Relaxed structures: Mn3Fe2Ge3

In Mn3Fe2Ge3, one Fe atom in 8 was replaced by Mo or Os. All runs used one cell of 32 atoms, in which the atoms and the lattice relaxed.

Mn3Fe2Ge3 (P63/mcm), spin-polarized, relaxed in r2SCAN:
{"group": "P6_3/mcm", "cell": {"a": 7.188, "c": 4.897}, "sites": [["Fe", "4d", "1/3", "2/3", 0], ["Ge", "6g", 0, 0.3942, 0.75], ["Mn", "6g", 0, 0.2429, 0.25]]}

Mn3Fe2Ge3 (P63/mcm), spin-polarized, relaxed in r2SCAN+rVV10:
{"group": "P6_3/mcm", "cell": {"a": 7.158, "c": 4.875}, "sites": [["Fe", "4d", "1/3", "2/3", 0], ["Ge", "6g", 0, 0.3946, 0.75], ["Mn", "6g", 0, 0.242, 0.25]]}

Mn3Fe2Ge3 (P63/mcm), spin-polarized, relaxed in HSE06:
{"group": "P6_3/mcm", "cell": {"a": 7.366, "c": 4.999}, "sites": [["Fe", "4d", "1/3", "2/3", 0], ["Ge", "6g", 0, 0.3968, 0.75], ["Mn", "6g", 0, 0.2399, 0.25]]}

Mo substituting for Fe in Mn3Fe2Ge3 (P63/mcm), 1 in 8, spin-polarized, relaxed in r2SCAN:
{"group": "P312", "cell": {"a": 7.215, "c": 9.889}, "sites": [["Fe", "1d", "1/3", "2/3", 0.5], ["Fe", "1e", "2/3", "1/3", 0], ["Fe", "1f", "2/3", "1/3", 0.5], ["Fe", "2h", "1/3", "2/3", 0.2593], ["Fe", "2i", "2/3", "1/3", 0.25], ["Ge", "6l", 0.3941, 0.0007, 0.3763], ["Ge", "6l", 0.3949, 0.0038, 0.8714], ["Mn", "6l", 0.0004, 0.2434, 0.1244], ["Mn", "6l", 0.243, 0.0002, 0.6249], ["Mo", "1c", "1/3", "2/3", 0]]}

Mo substituting for Fe in Mn3Fe2Ge3 (P63/mcm), 1 in 8, spin-polarized, relaxed in PBEsol:
{"group": "P312", "cell": {"a": 7.043, "c": 9.675}, "sites": [["Fe", "1d", "1/3", "2/3", 0.5], ["Fe", "1e", "2/3", "1/3", 0], ["Fe", "1f", "2/3", "1/3", 0.5], ["Fe", "2h", "1/3", "2/3", 0.2553], ["Fe", "2i", "2/3", "1/3", 0.2516], ["Ge", "6l", 0.0001, 0.3954, 0.3759], ["Ge", "6l", 0.3951, 0.0083, 0.8702], ["Mn", "6l", 0.0041, 0.2462, 0.126], ["Mn", "6l", 0.2378, 0.0008, 0.622], ["Mo", "1c", "1/3", "2/3", 0]]}

Mo substituting for Fe in Mn3Fe2Ge3 (P63/mcm), 1 in 8, spin-polarized, relaxed in r2SCAN+rVV10:
{"group": "P312", "cell": {"a": 7.188, "c": 9.848}, "sites": [["Fe", "1d", "1/3", "2/3", 0.5], ["Fe", "1e", "2/3", "1/3", 0], ["Fe", "1f", "2/3", "1/3", 0.5], ["Fe", "2h", "1/3", "2/3", 0.2591], ["Fe", "2i", "2/3", "1/3", 0.2502], ["Ge", "6l", 0.3944, 0.0006, 0.3762], ["Ge", "6l", 0.3954, 0.004, 0.8711], ["Mn", "6l", 0.0005, 0.2427, 0.124], ["Mn", "6l", 0.2422, 0.0002, 0.6245], ["Mo", "1c", "1/3", "2/3", 0]]}

Mo substituting for Fe in Mn3Fe2Ge3 (P63/mcm), 1 in 8, spin-polarized, relaxed in HSE06:
{"group": "P312", "cell": {"a": 7.371, "c": 10.11}, "sites": [["Fe", "1d", "1/3", "2/3", 0.5], ["Fe", "1e", "2/3", "1/3", 0], ["Fe", "1f", "2/3", "1/3", 0.5], ["Fe", "2h", "1/3", "2/3", 0.2584], ["Fe", "2i", "2/3", "1/3", 0.248], ["Ge", "6l", 0.0005, 0.3964, 0.8728], ["Ge", "6l", 0.3986, 0.0019, 0.3764], ["Mn", "6l", 0.0012, 0.2401, 0.6237], ["Mn", "6l", 0.2411, 0.0017, 0.1245], ["Mo", "1c", "1/3", "2/3", 0]]}

Os substituting for Fe in Mn3Fe2Ge3 (P63/mcm), 1 in 8, spin-polarized, relaxed in r2SCAN:
{"group": "P312", "cell": {"a": 7.199, "c": 9.842}, "sites": [["Fe", "1d", "1/3", "2/3", 0.5], ["Fe", "1e", "2/3", "1/3", 0], ["Fe", "1f", "2/3", "1/3", 0.5], ["Fe", "2h", "1/3", "2/3", 0.259], ["Fe", "2i", "2/3", "1/3", 0.2495], ["Ge", "6l", 0.3948, 0.0022, 0.3756], ["Ge", "6l", 0.3973, 0.003, 0.8727], ["Mn", "6l", 0.0019, 0.2439, 0.6254], ["Mn", "6l", 0.2375, 0.0006, 0.124], ["Os", "1c", "1/3", "2/3", 0]]}

Os substituting for Fe in Mn3Fe2Ge3 (P63/mcm), 1 in 8, spin-polarized, relaxed in PBEsol:
{"group": "P312", "cell": {"a": 7.027, "c": 9.661}, "sites": [["Fe", "1d", "1/3", "2/3", 0.5], ["Fe", "1e", "2/3", "1/3", 0], ["Fe", "1f", "2/3", "1/3", 0.5], ["Fe", "2h", "1/3", "2/3", 0.259], ["Fe", "2i", "2/3", "1/3", 0.2509], ["Ge", "6l", 0.3946, 0.0014, 0.3761], ["Ge", "6l", 0.3975, 0.006, 0.8709], ["Mn", "6l", 0.0004, 0.2401, 0.6247], ["Mn", "6l", 0.0017, 0.2388, 0.1235], ["Os", "1c", "1/3", "2/3", 0]]}

Os substituting for Fe in Mn3Fe2Ge3 (P63/mcm), 1 in 8, spin-polarized, relaxed in r2SCAN+rVV10:
{"group": "P312", "cell": {"a": 7.164, "c": 9.793}, "sites": [["Fe", "1d", "1/3", "2/3", 0.5], ["Fe", "1e", "2/3", "1/3", 0], ["Fe", "1f", "2/3", "1/3", 0.5], ["Fe", "2h", "1/3", "2/3", 0.2592], ["Fe", "2i", "2/3", "1/3", 0.2497], ["Ge", "6l", 0.3952, 0.002, 0.3756], ["Ge", "6l", 0.3978, 0.0035, 0.8724], ["Mn", "6l", 0.0017, 0.2426, 0.6255], ["Mn", "6l", 0.2367, 0.0003, 0.1238], ["Os", "1c", "1/3", "2/3", 0]]}

Os substituting for Fe in Mn3Fe2Ge3 (P63/mcm), 1 in 8, spin-polarized, relaxed in HSE06:
{"group": "P312", "cell": {"a": 7.377, "c": 10.04}, "sites": [["Fe", "1d", "1/3", "2/3", 0.5], ["Fe", "1e", "2/3", "1/3", 0], ["Fe", "1f", "2/3", "1/3", 0.5], ["Fe", "2h", "1/3", "2/3", 0.2573], ["Fe", "2i", "2/3", "1/3", 0.2484], ["Ge", "6l", 0.0021, 0.3988, 0.8751], ["Ge", "6l", 0.3978, 0.0017, 0.3755], ["Mn", "6l", 0.0021, 0.2417, 0.624], ["Mn", "6l", 0.2377, 0.0023, 0.1254], ["Os", "1c", "1/3", "2/3", 0]]}
